Relaxed structures: Ta2Ru5Co

Biaxial strain was applied to Ta2Ru5Co in the (100) plane. Positive strain is tensile. The atoms and the rest of the lattice relaxed, so that the only stress is the imposed one.

Ta2Ru5Co (P4/mmm), relaxed in PBEsol (VASP):
{"group": "P4/mmm", "cell": {"a": 3.823, "c": 7.605}, "sites": [["Co", "1a", 0, 0, 0], ["Ru", "1b", 0, 0, 0.5], ["Ru", "4i", 0, 0.5, 0.244], ["Ta", "1c", 0.5, 0.5, 0], ["Ta", "1d", 0.5, 0.5, 0.5]]}

Ta2Ru5Co (P4/mmm), -3% biaxial strain in the (100) plane, relaxed in r2SCAN (VASP):
{"group": "Pmmm", "cell": {"a": 3.732, "b": 3.997, "c": 7.411}, "sites": [["Co", "1a", 0, 0, 0], ["Ru", "1c", 0, 0, 0.5], ["Ru", "2r", 0, 0.5, 0.2437], ["Ru", "2s", 0.5, 0, 0.2421], ["Ta", "1f", 0.5, 0.5, 0], ["Ta", "1h", 0.5, 0.5, 0.5]]}

Ta2Ru5Co (P4/mmm), -3% biaxial strain in the (100) plane, relaxed in PBEsol (VASP):
{"group": "Pmmm", "cell": {"a": 3.709, "b": 3.967, "c": 7.377}, "sites": [["Co", "1a", 0, 0, 0], ["Ru", "1c", 0, 0, 0.5], ["Ru", "2r", 0, 0.5, 0.2442], ["Ru", "2s", 0.5, 0, 0.2425], ["Ta", "1f", 0.5, 0.5, 0], ["Ta", "1h", 0.5, 0.5, 0.5]]}

Ta2Ru5Co (P4/mmm), -1.5% biaxial strain in the (100) plane, relaxed in r2SCAN (VASP):
{"group": "Pmmm", "cell": {"a": 3.789, "b": 3.918, "c": 7.526}, "sites": [["Co", "1a", 0, 0, 0], ["Ru", "1c", 0, 0, 0.5], ["Ru", "2r", 0, 0.5, 0.2437], ["Ru", "2s", 0.5, 0, 0.2428], ["Ta", "1f", 0.5, 0.5, 0], ["Ta", "1h", 0.5, 0.5, 0.5]]}

Ta2Ru5Co (P4/mmm), -1.5% biaxial strain in the (100) plane, relaxed in PBEsol (VASP):
{"group": "Pmmm", "cell": {"a": 3.766, "b": 3.891, "c": 7.491}, "sites": [["Co", "1a", 0, 0, 0], ["Ru", "1c", 0, 0, 0.5], ["Ru", "2r", 0, 0.5, 0.2442], ["Ru", "2s", 0.5, 0, 0.2433], ["Ta", "1f", 0.5, 0.5, 0], ["Ta", "1h", 0.5, 0.5, 0.5]]}

Ta2Ru5Co (P4/mmm), +1.5% biaxial strain in the (100) plane, relaxed in r2SCAN (VASP):
{"group": "Pmmm", "cell": {"a": 3.779, "b": 3.905, "c": 7.755}, "sites": [["Co", "1a", 0, 0, 0], ["Ru", "1c", 0, 0, 0.5], ["Ru", "2r", 0, 0.5, 0.244], ["Ru", "2s", 0.5, 0, 0.243], ["Ta", "1f", 0.5, 0.5, 0], ["Ta", "1h", 0.5, 0.5, 0.5]]}

Ta2Ru5Co (P4/mmm), +1.5% biaxial strain in the (100) plane, relaxed in PBEsol (VASP):
{"group": "Pmmm", "cell": {"a": 3.758, "b": 3.881, "c": 7.72}, "sites": [["Co", "1a", 0, 0, 0], ["Ru", "1c", 0, 0, 0.5], ["Ru", "2r", 0, 0.5, 0.2446], ["Ru", "2s", 0.5, 0, 0.2436], ["Ta", "1f", 0.5, 0.5, 0], ["Ta", "1h", 0.5, 0.5, 0.5]]}

Ta2Ru5Co (P4/mmm), +3% biaxial strain in the (100) plane, relaxed in r2SCAN (VASP):
{"group": "Pmmm", "cell": {"a": 3.71, "b": 3.962, "c": 7.87}, "sites": [["Co", "1a", 0, 0, 0], ["Ru", "1c", 0, 0, 0.5], ["Ru", "2r", 0, 0.5, 0.2442], ["Ru", "2s", 0.5, 0, 0.2424], ["Ta", "1f", 0.5, 0.5, 0], ["Ta", "1h", 0.5, 0.5, 0.5]]}

Ta2Ru5Co (P4/mmm), +3% biaxial strain in the (100) plane, relaxed in PBEsol (VASP):
{"group": "Pmmm", "cell": {"a": 3.691, "b": 3.938, "c": 7.834}, "sites": [["Co", "1a", 0, 0, 0], ["Ru", "1c", 0, 0, 0.5], ["Ru", "2r", 0, 0.5, 0.2448], ["Ru", "2s", 0.5, 0, 0.2429], ["Ta", "1f", 0.5, 0.5, 0], ["Ta", "1h", 0.5, 0.5, 0.5]]}

Ta2Ru5Co (P4/mmm), +3% biaxial strain in the (100) plane, other dimensions held, relaxed in r2SCAN (VASP):
{"group": "Pmmm", "cell": {"a": 3.847, "b": 3.962, "c": 7.87}, "sites": [["Co", "1a", 0, 0, 0], ["Ru", "1c", 0, 0, 0.5], ["Ru", "2r", 0, 0.5, 0.2442], ["Ru", "2s", 0.5, 0, 0.2434], ["Ta", "1f", 0.5, 0.5, 0], ["Ta", "1h", 0.5, 0.5, 0.5]]}

Ta2Ru5Co (P4/mmm), +3% biaxial strain in the (100) plane, other dimensions held, relaxed in PBEsol (VASP):
{"group": "Pmmm", "cell": {"a": 3.823, "b": 3.938, "c": 7.834}, "sites": [["Co", "1a", 0, 0, 0], ["Ru", "1c", 0, 0, 0.5], ["Ru", "2r", 0, 0.5, 0.2448], ["Ru", "2s", 0.5, 0, 0.244], ["Ta", "1f", 0.5, 0.5, 0], ["Ta", "1h", 0.5, 0.5, 0.5]]}
